Crystal record: W2PtPd3 (Pmm2)

W2PtPd3 was modelled from Nb2PtPd3 (Pmm2) by replacing Nb by W.

How was it computed?
PBEsol: plane-wave DFT (our DFT code), gave the structure
HSE06: hybrid DFT (our DFT code), relaxed for itself

Computing times, on virtual CPUs of a shared AMD EPYC server
Method | k-points | One run
PBEsol (our DFT code) | 14×10×5 | 51 s on 1 CPU
SCAN+rVV10 (VASP) | 14×10×5 | not given
r2SCAN (our DFT code) | 14×10×5 | 88 s on 1 CPU
HSE06 (our DFT code) | 11×8×4 | 80 s on 4 CPUs
HSE12s (our DFT code) | 11×8×4 | 78 s on 4 CPUs
One run is the wall time to compute the 6-atom cell from scratch, at fixed geometry with those k-points, plus any analysis of its bands, orbitals and charges, which differs between methods.

The plasma energy is the unscreened one, from the bands' slopes on the Fermi surface, which was sampled on a fine grid of its own, and not on the k-mesh. It is not the plasmon's energy, which is shifted by transitions between bands. Among metals that have been measured, Drude fits to optical data mostly come within 10% of such values for simple and noble metals. They are up to about 40% lower for transition metals and their compounds, and lower still for strongly correlated ones. The mean over directions is a root mean square. Spin-orbit coupling can matter with Pt and W: in tests on metals with 5d elements, it lowered the plasma energy by 5% typically and 17% at most. The resistivity is only the part that phonons cause in a perfect, ordered crystal, by the Boltzmann equation with harmonic phonons and no thermal expansion. In tests, half of 74 compounds measured 1.1 to 2 times r2SCAN's value, or 1.2 to 2.1 times PBEsol's, in part from their defects. A quarter measured more, carbides often several times as much, and a few about a third less than was computed. Spin-orbit coupling is left out, and can matter with Pt or W: in tests with Ta, W, Re, Ir and Pt, leaving it out put the resistivity 4 to 36% low. The mean over directions is the inverse of the mean conductivity, and is near a polycrystal's value. HSE06 tends to make a metal's bands too wide and its moments too large, so a GGA is often nearer to measurement.

Where are the atoms?
{"space_group": "Pmm2 (No. 25)", "abc_angstrom": [2.749, 3.918, 8.183], "angles": [90, 90, 90], "sites": [["W", "1a", 0, 0, 0.999], ["W", "1d", 0.5, 0.5, 0.4984], ["Pd", "1a", 0, 0, 0.3359], ["Pd", "1a", 0, 0, 0.6635], ["Pd", "1d", 0.5, 0.5, 0.8305], ["Pt", "1d", 0.5, 0.5, 0.1613]]}

What does the calculation predict?
Formation energy (eV/atom): PBEsol gives −0.197, HSE06 gives −0.190
Volume per atom (Å³): PBEsol gives 14.69, HSE06 gives 14.77
Resistivity from phonons at 300 K (mean over directions), in μΩ cm: PBEsol gives 17.4
Drude plasma energy (mean over directions), in eV: PBEsol gives 5.30

It has no band gap in PBEsol, and the states at the Fermi level are mainly W d and Pd d. It has none in HSE06 or HSE12s either. Local-orbital BLYP in the program SIESTA disagrees on the volume per atom, giving 15.95 Å³.

What is known of its stability?
At 0 K, PBEsol finds no imaginary vibration in a supercell of 180 atoms.